Relaxed structures: CdHgBr2I2

In CdHgBr2I2, one I atom in 8 was replaced by S, Se or Te. All runs used one cell of 24 atoms, in which the atoms and the lattice relaxed.

S substituting for I in CdHgBr2I2 (P-4m2), 1 in 8, spin-polarized, relaxed in PBE+D3(BJ) (VASP):
24
Lattice="6.0591 0 -6.0591 -6.0276 0 -6.0276 6.0434 11.7483 -0.0157" pbc="T T T"
S 1.538 1.73 -10.58
I 4.609 10.003 -10.555
Cd 0.159 0.18 -9.201
Hg 3.033 5.878 -9.086
I -1.491 1.782 -7.55
I 4.552 1.788 -7.566
Br 1.511 4.232 -7.627
Br 4.552 7.459 -7.566
I 7.541 10.003 -7.623
I 1.563 10.003 -7.51
Hg -0.002 5.785 -6.061
Hg 6.072 5.878 -6.046
Cd 9.062 11.725 -6.048
Cd -3.142 0.18 -5.9
Br 7.566 7.519 -4.552
I 4.496 10.003 -4.577
I 1.523 1.818 -4.536
Br -1.568 4.232 -4.548
Br 4.613 4.232 -4.525
Br 1.523 7.37 -4.536
Cd 6.07 11.725 -3.056
Hg 3.047 5.785 -3.012
Br 4.536 7.437 -1.523
Br 1.534 4.232 -1.446

Se substituting for I in CdHgBr2I2 (P-4m2), 1 in 8, spin-polarized, relaxed in PBE+D3(BJ) (VASP):
24
Lattice="6.0854 0 -6.0854 -6.0409 0 -6.0409 6.0631 11.7413 -0.0222" pbc="T T T"
Se 1.555 1.838 -10.616
I 4.63 9.984 -10.6
Cd 0.143 0.153 -9.204
Hg 3.056 5.875 -9.114
I 7.58 9.984 -7.651
I -1.488 1.785 -7.573
I 4.575 1.774 -7.596
Br 1.535 4.238 -7.639
Br 4.575 7.457 -7.596
I 1.57 9.984 -7.541
Hg 0.007 5.785 -6.079
Hg 6.094 5.875 -6.077
Cd 9.093 11.712 -6.073
Cd -3.119 0.153 -5.943
I 1.532 1.807 -4.553
Br -1.554 4.238 -4.55
Br 4.619 4.238 -4.556
Br 1.532 7.369 -4.553
Br 7.596 7.5 -4.575
I 4.52 9.984 -4.591
Cd 6.098 11.712 -3.077
Hg 3.058 5.785 -3.027
Br 1.53 4.238 -1.467
Br 4.553 7.425 -1.532

Te substituting for I in CdHgBr2I2 (P-4m2), 1 in 8, spin-polarized, relaxed in PBE+D3(BJ) (VASP):
24
Lattice="6.1335 0 -6.1335 -6.0492 0 -6.0492 6.0914 11.7692 -0.0421" pbc="T T T"
Te 1.597 1.974 -10.67
I 4.67 9.984 -10.665
Cd 0.142 0.111 -9.216
Hg 3.108 5.88 -9.159
I 7.641 9.984 -7.694
I 4.621 1.746 -7.646
I -1.47 1.78 -7.604
Br 1.586 4.275 -7.641
Br 4.621 7.473 -7.646
I 1.602 9.984 -7.597
Hg 0.036 5.826 -6.097
Hg 6.135 5.88 -6.132
Cd 9.152 11.727 -6.128
Cd -3.082 0.111 -5.991
I 1.554 1.786 -4.579
Br 4.616 4.275 -4.61
Br 1.554 7.423 -4.579
Br 7.646 7.484 -4.621
I 4.573 9.984 -4.626
Br -1.507 4.275 -4.548
Hg 3.073 5.826 -3.061
Cd 6.139 11.727 -3.115
Br 4.579 7.441 -1.554
Br 1.523 4.275 -1.517
